Orthorhombic Pt7Si4 from first principles

The starting structure is that of Ni7Ge4 (Imm2), with Ge replaced by Si and Ni replaced by Pt.

Quantum ESPRESSO relaxed the cell in PBEsol, with GBRV 1.5 ultrasoft PBEsol pseudopotentials, cutoffs of 45 Ry for the orbitals and 360 Ry for the density, and Gaussian smearing of 0.1 eV. A copy was also relaxed with the machine-learned potential PET-OMat-S.

Computing times, on virtual CPUs of a shared server
Method | k-points | One run
PBEsol (Quantum ESPRESSO) | 9×9×9 | 4.8 min on 16 CPUs
PET-OMat-S | n/a | under 1 s on 1 CPU
One run is the wall time to compute the 11-atom cell from scratch, at fixed geometry with those k-points, plus any analysis of its bands, orbitals and charges, which differs between methods.

A machine-learned potential finds that this structure, once disturbed, distorts and gains at least 18 meV per atom. The density of states is a broadened average over interpolated bands, and can be 20% or more from the value at the Fermi level itself. The k-mesh alone can make changes of about 3% in the density of states, so its trend here is hardly resolved.

The crystal is orthorhombic (Imm2). Its primitive cell in POSCAR format:
Pt7Si4
1.0
-3.5626 5.9957 -1.8626
-3.5626 -5.9957 1.8626
3.5626 5.9957 1.8626
Si Pt
4 7
Direct
0.8217 0.5969 0.2249
0.372 0.5969 0.7751
0.3807 0.3807 0
0.9638 0.4638 0.5
0.5415 0.8955 0.646
0.2174 0.1027 0.1147
0.2494 0.8955 0.354
0.988 0.1027 0.8853
0.7109 0.7109 0
0.9669 0.2944 0.6726
0.6218 0.2944 0.3274

Method | Formation energy (eV/atom) | Volume per atom (Å³) | Density of states within 0.4 eV of E_F (states/eV per atom)
PBEsol | −0.587 | 14.47 | 0.32
PET-OMat-S | −0.558 | 15.02 | n/a

It has no band gap in PBEsol.

At 0 K, PET-OMat-S finds almost no stiffness against one strain.